Relaxed structures: MoAl5

In MoAl5, every Mo atom was replaced by Nb, Ta or W. Each began in the structure of MoAl5, and the atoms and the lattice relaxed within its symmetry.

MoAl5 (P6322), relaxed in LAK (VASP):
{"group": "P6_322", "cell": {"a": 4.88, "c": 8.873}, "sites": [["Al", "2b", 0, 0, 0.25], ["Al", "2d", "1/3", "2/3", 0.75], ["Al", "6g", 0, 0.3357, 0.5], ["Mo", "2c", "1/3", "2/3", 0.25]]}

NbAl5 (P6322), relaxed in LAK (VASP):
{"group": "P6_322", "cell": {"a": 4.986, "c": 9.029}, "sites": [["Al", "2b", 0, 0, 0.25], ["Al", "2d", "1/3", "2/3", 0.75], ["Al", "6g", 0, 0.3328, 0.5], ["Nb", "2c", "1/3", "2/3", 0.25]]}

TaAl5 (P6322), relaxed in LAK (VASP):
{"group": "P6_322", "cell": {"a": 4.978, "c": 8.984}, "sites": [["Al", "2b", 0, 0, 0.25], ["Al", "2d", "1/3", "2/3", 0.75], ["Al", "6g", 0, 0.335, 0.5], ["Ta", "2c", "1/3", "2/3", 0.25]]}
